Crystal record: ZrRhAs (P4/nmm)

This crystal was built from ZrIrAs (F-43m) by rearranging the As and Zr atoms into a pattern of space group P4/nmm, then replacing Ir by Rh.

The geometry is from r2SCAN (our DFT code, 500 eV cutoff) under symmetry constraints. Values from the hybrid HSE06 (our DFT code), PBEsol (VASP) and the machine-learned potential PET-OMat-S follow a separate relaxation.

Computing times, on virtual CPUs of a shared AMD EPYC server
Method | k-points | One run
r2SCAN (our DFT code) | 9×9×7 | 42 s on 1 CPU
r2SCAN (VASP) | 9×9×7 | not given
PBEsol (VASP) | 9×9×7 | not given
r2SCAN (our DFT code, second run) | 9×9×7 | 33 s on 1 CPU
OFR2 (VASP) | 9×9×7 | not given
HISS (our DFT code) | 7×7×6 | 64 s on 4 CPUs
HSE06 (our DFT code) | 7×7×6 | 55 s on 4 CPUs
PET-OMat-S | n/a | under 1 s on 1 CPU
PBEsol+DMFT (w2dynamics) | 8×8×6 | not given
One run is the wall time to compute the 6-atom cell from scratch, at fixed geometry with those k-points, plus any analysis of its bands, orbitals and charges, which differs between methods. DMFT's k-points and times are for primitive cells, which can have fewer atoms, and one run covers its bands and all the iterations of its loop.

HSE06 tends to make a metal's bands too wide and its moments too large, so a GGA is often nearer to measurement. The density of states is a broadened average over interpolated bands, and can be 20% or more from the value at the Fermi level itself.

The crystal is tetragonal (P4/nmm). Its primitive cell in extended XYZ format, in Å:
6
Lattice="0 3.2733 3.2733 0 3.2733 -3.2733 -5.5916 0 0" pbc="T T T"
As -2.796 0 0
As -2.796 3.273 0
Zr 0 3.273 0
Zr 0 0 0
Rh -1.432 1.637 1.637
Rh -4.16 1.637 -1.637

Property | Method and value
Formation energy (eV/atom) | r2SCAN gives −0.544, HSE06 gives −0.624, PBEsol gives −0.475, PET-OMat-S gives −0.519
Volume per atom (Å³) | r2SCAN gives 19.97, HSE06 gives 19.71, PBEsol gives 19.48, PET-OMat-S gives 20.28
Density of states at E_F (states/eV per atom) | r2SCAN gives 0.74, HSE06 gives 0.60, PBEsol gives 0.78
Highest phonon at Γ (cm⁻¹) | HSE06 gives 254, PET-OMat-S gives 247

It has no band gap in r2SCAN. It has none in HISS or HSE06 either. Dynamical mean-field theory (PBEsol+DMFT in w2dynamics; U = 4.5 eV and J = 0.67 eV on Rh d; a static U of 2 eV on As p) describes the paramagnet at 600 K. Such results depend on U and J, and some true Mott insulators stay metals. The paramagnet is a Fermi liquid. It has a mass enhancement of 1.0 and no large unscreened d moment.

At 0 K, PBEsol in our DFT code finds it unstable, with imaginary vibration at the zone centre (down to 51i cm⁻¹).